SnTi3S8 (P-4)

This crystal was modelled from SnGe3Se8 (P-4; itself made from GeSe2 by substitution) by replacing Ge by Ti, then replacing Se by S.

Method
PBEsol: plane-wave DFT (GPAW), gave the structure
G0W0@PBE: many-body GW (VASP), at the PBEsol geometry
SevenNet-0: machine-learned potential, relaxed for itself
r2SCAN: meta-GGA DFT (VASP), at the PBEsol geometry

Computing times, on virtual CPUs of a shared server
Method | k-points | One run
PBEsol (GPAW) | 5×5×3 | 3.8 min on 4 CPUs
r2SCAN (VASP) | 5×5×3 | not given
r2SCANh (VASP) | 3×3×2 | not given
G0W0@PBE (VASP) | 2×2×1 | not given
SevenNet-0 | n/a | under 1 s on 1 CPU
One run is the wall time to compute the 12-atom cell from scratch, at fixed geometry with those k-points, plus any analysis of its bands, orbitals and charges, which differs between methods.

The G0W0@PBE gap is rough, as its k-mesh is coarse. The formation energy's elemental references include the S8 molecule. In PBEsol, the conduction edge lies off the points of symmetry and was only roughly located, which at times puts the electron mass 10% or more off.

Structure
Tetragonal, P-4 (No. 81), with a = 5.452 Å, c = 9.976 Å
Ti 2g (1/2, 0, 0.241), 1a (0, 0, 0)
S 4h (0.234, 0.245, 0.634), 4h (0.243, 0.247, 0.125)
Sn 1d (1/2, 1/2, 1/2)

Ti has 4 S at 2.26 Å; Sn has 4 S at 2.41 Å.

Stability
At 0 K, local-orbital PBEsol in the program CP2K finds no imaginary vibration at the zone centre.

Properties
Property | Method and value
Band gap (eV) | PBEsol gives 1.32, G0W0@PBE gives 2.57, r2SCAN gives 1.62
Formation energy (eV/atom) | PBEsol gives −0.864, SevenNet-0 gives −0.928
Volume per atom (Å³) | PBEsol gives 24.71, SevenNet-0 gives 28.28
Bulk modulus (GPa) | SevenNet-0 gives 5
Harmonic-mean electron mass (m_e) | PBEsol gives 1.684, r2SCAN gives 1.544
Shear modulus (GPa) | SevenNet-0 gives 5

In PBEsol the gap is indirect; the valence edge is mainly S p; the conduction edge is mainly Ti d. The tight-binding model GFN1-xTB disagrees on the volume per atom, giving 21.04 Å³. BLYP in the program VASP disagrees on the volume per atom, giving 31.95 Å³.